Crystal record: LaCoNiGe2 (P4/mmm)

This crystal was modelled from LaNi2Ge2 (I4/mmm) by making a 2 + 2 superlattice of Ni and Co (001) planes (on the ordered crystal's own axes). Relaxed with PBE (Quantum ESPRESSO) in place of PBE (VASP), this cell has proportions that differ by 2%, so its geometry is uncertain.

Structure relaxed by PBE in the program VASP. Relaxed separately: the machine-learned potential PET-OMat-S.

Computing times, on virtual CPUs of a shared server
Method | k-points | One run
PBE (VASP) | 7×7×2 | 7.6 min on 16 CPUs
PET-OMat-S | n/a | under 1 s on 1 CPU
One run is the wall time to compute the 20-atom cell from scratch, at fixed geometry with those k-points, plus any analysis of its bands, orbitals and charges, which differs between methods.

The density of states is a broadened average over interpolated bands, and can be 20% or more from the value at the Fermi level itself. The spins were started parallel, and another order may lie lower.

data_LaCoNiGe2
_symmetry_space_group_name_H-M 'P4/mmm'
_symmetry_Int_Tables_number 123
_cell_length_a 4.177
_cell_length_b 4.177
_cell_length_c 20.088
_cell_angle_alpha 90
_cell_angle_beta 90
_cell_angle_gamma 90
loop_
_atom_site_label
_atom_site_fract_x
_atom_site_fract_y
_atom_site_fract_z
Co1 0 0.5 0.375
Ni1 0 0.5 0.125
Ge1 0.5 0.5 0.319
Ge2 0.5 0.5 0.182
Ge3 0 0 0.0671
Ge4 0 0 0.4306
La1 0 0 0.2505
La2 0.5 0.5 0
La3 0.5 0.5 0.5

At 0 K, PET-OMat-S finds no imaginary vibration in a supercell of 80 atoms.

Property | PBE | PET-OMat-S
Formation energy (eV/atom) | −0.638 | −0.636
Spin moment per atom (μB) | 0.12 | n/a
Volume per atom (Å³) | 17.52 | 17.42
Bulk modulus (GPa) | n/a | 103
Density of states within 0.4 eV of E_F (states/eV per atom) | 0.81 | n/a

It has no band gap in PBE, and the states at the Fermi level are mainly Co d and Ni d. In Quantum ESPRESSO, PBE converged to another spin state.